Relaxed structures: KBr

The crystal structure of KBr was changed from rocksalt to CsCl type, wurtzite or zinc blende. The composition was held, and the atoms and the lattice relaxed within each structure's symmetry.

KBr (Fm-3m), relaxed in BLYP (VASP):
{"group": "Fm-3m", "cell": {"a": 6.816}, "sites": [["Br", "4b", 0, 0, 0.5], ["K", "4a", 0, 0, 0]]}

KBr (Fm-3m), relaxed in r2SCAN+D4 (VASP):
{"group": "Fm-3m", "cell": {"a": 6.579}, "sites": [["Br", "4b", 0, 0, 0.5], ["K", "4a", 0, 0, 0]]}

KBr (Pm-3m), relaxed in PBEsol (Quantum ESPRESSO):
{"group": "Pm-3m", "cell": {"a": 3.921}, "sites": [["Br", "1b", 0.5, 0.5, 0.5], ["K", "1a", 0, 0, 0]]}

KBr (Pm-3m), relaxed in r2SCAN+D4 (VASP):
{"group": "Pm-3m", "cell": {"a": 3.956}, "sites": [["Br", "1b", 0.5, 0.5, 0.5], ["K", "1a", 0, 0, 0]]}

KBr (P63/mmc), relaxed in PBEsol (Quantum ESPRESSO):
{"group": "P6_3/mmc", "cell": {"a": 5.547, "c": 6.474}, "sites": [["Br", "2c", "1/3", "2/3", 0.25], ["K", "2d", "1/3", "2/3", 0.75]]}

KBr (P63/mmc), relaxed in r2SCAN+D4 (VASP):
{"group": "P6_3/mmc", "cell": {"a": 5.595, "c": 6.537}, "sites": [["Br", "2c", "1/3", "2/3", 0.25], ["K", "2d", "1/3", "2/3", 0.75]]}

KBr (F-43m), relaxed in PBEsol (Quantum ESPRESSO):
{"group": "F-43m", "cell": {"a": 7.284}, "sites": [["Br", "4d", 0.25, 0.25, 0.75], ["K", "4a", 0, 0, 0]]}

KBr (F-43m), relaxed in BLYP (VASP):
{"group": "F-43m", "cell": {"a": 7.554}, "sites": [["Br", "4d", 0.25, 0.25, 0.75], ["K", "4a", 0, 0, 0]]}

KBr (F-43m), relaxed in r2SCAN+D4 (VASP):
{"group": "F-43m", "cell": {"a": 7.343}, "sites": [["Br", "4d", 0.25, 0.25, 0.75], ["K", "4a", 0, 0, 0]]}
